Crystal record: Zr2SiGe (C2/m)

Zr2SiGe was derived from Ti2SiGe (Pm; itself made from TiSi by substitution) by replacing Ti by Zr.

How was it computed?
r2SCAN: meta-GGA DFT (VASP), gave the structure
PBEsol: plane-wave DFT (GPAW), relaxed for itself

Computing times, on virtual CPUs of a shared Intel Xeon server
Method | k-points | One run
r2SCAN (VASP) | 13×13×5 | not given
PBEsol (GPAW) | 13×13×5 | 2.8 min on 2 CPUs
One run is the wall time to compute the 4-atom cell from scratch, at fixed geometry with those k-points, plus any analysis of its bands, orbitals and charges, which differs between methods.

A machine-learned potential finds that this structure, once disturbed, distorts and gains at least 274 meV per atom. The Fermi velocity is from interpolated bands, which at times puts it 10 to 20% too low. The density of states is a broadened average over interpolated bands, and can be 20% or more from the value at the Fermi level itself.

Where are the atoms?
Monoclinic, C2/m (No. 12), with a = 5.069 Å, b = 3.965 Å, c = 7.545 Å, β = 96.6°
Si 2b (0, 1/2, 0)
Zr 4i (0.003, 0, 0.755)
Ge 2d (0, 1/2, 1/2)

What does the calculation predict?
Formation energy (eV/atom): r2SCAN gives −0.609, PBEsol gives −0.674
Volume per atom (Å³): r2SCAN gives 18.83, PBEsol gives 18.08
Density of states at E_F (states/eV per atom): r2SCAN gives 0.38, PBEsol gives 0.42
Mean Fermi velocity (10⁵ m/s): r2SCAN gives 4.1, PBEsol gives 4.1

It has no band gap in r2SCAN, and the states at the Fermi level are mainly Zr d. The machine-learned potential SevenNet-0 has no result, as it relaxes the parent to another structure.